Computed properties of Na3Sc2AlSb3H3 (R3)

Na3Sc2AlSb3H3 was derived from RbGaSbH (P3m1) by replacing Ga by Sc, then replacing 33.3% of the Sc by Al in an ordered pattern, then replacing Rb by Na.

Method
We optimised the atoms and lattice with plane-wave r2SCAN in our DFT code, keeping the symmetry. For comparison we relaxed it with the hybrid HSE06 (our DFT code) and PBEsol (our DFT code).

Computing times, on virtual CPUs of a shared AMD EPYC server
Method | k-points | One run
r2SCAN (our DFT code) | 4×4×4 | 49 s on 1 CPU
PBEsol (our DFT code) | 4×4×4 | 25 s on 1 CPU
r2SCAN+SOC (our DFT code) | 4×4×4 | 43 s on 2 CPUs
MS1 (VASP) | 4×4×4 | not given
HSE06 (our DFT code) | 3×3×3 | 83 s on 1 CPU
HISS+SOC (our DFT code) | 3×3×3 | 2.4 min on 6 CPUs
One run is the wall time to compute the 12-atom cell from scratch, at fixed geometry with those k-points, plus any analysis of its bands, orbitals and charges, which differs between methods. Semilocal runs correct the energies, forces and stresses of HSE06 (our DFT code) and HISS+SOC (our DFT code) for a coarse k-mesh, and a single run's time leaves them out.

An atom moved by 0.9 Å as the cell relaxed, so its bonds may not be those that it was built with. The cell's proportions changed by 36% as it relaxed. Spin-orbit coupling is left out of the properties listed below, though the crystal holds Sb. The HSE06 k-mesh is coarse, which can put its gap about 0.05 eV off.

Structure
data_Na3Sc2AlSb3H3
_symmetry_space_group_name_H-M 'R3'
_symmetry_Int_Tables_number 146
_cell_length_a 8.164
_cell_length_b 8.164
_cell_length_c 13.962
_cell_angle_alpha 90
_cell_angle_beta 90
_cell_angle_gamma 120
loop_
_atom_site_label
_atom_site_fract_x
_atom_site_fract_y
_atom_site_fract_z
H1 0 0 0.3436
H2 0 0 0.6446
H3 0 0 0.931
Al1 0 0 0.2226
Sc1 0 0 0.4998
Sc2 0 0 0.7942
Na1 0.4177 0.0776 0.3217
Sb1 0.3046 0.3068 0.1546

Stability
At 0 K, r2SCAN finds no imaginary vibration at the zone centre, though PBEsol finds it unstable against strain.

Properties
Property | r2SCAN | HSE06 | PBEsol
Band gap (eV) | 0.85 | 1.14 | 0.39
Formation energy (eV/atom) | −0.453 | −0.422 | −0.326
Volume per atom (Å³) | 22.39 | 22.38 | 21.85
Harmonic-mean electron mass (m_e) | n/a | n/a | 0.562
Harmonic-mean hole mass (m_e) | 0.84 | 0.75 | 0.55
Highest TO phonon at Γ (cm⁻¹) | 1503 | 1497 | 1514

In r2SCAN the gap is indirect.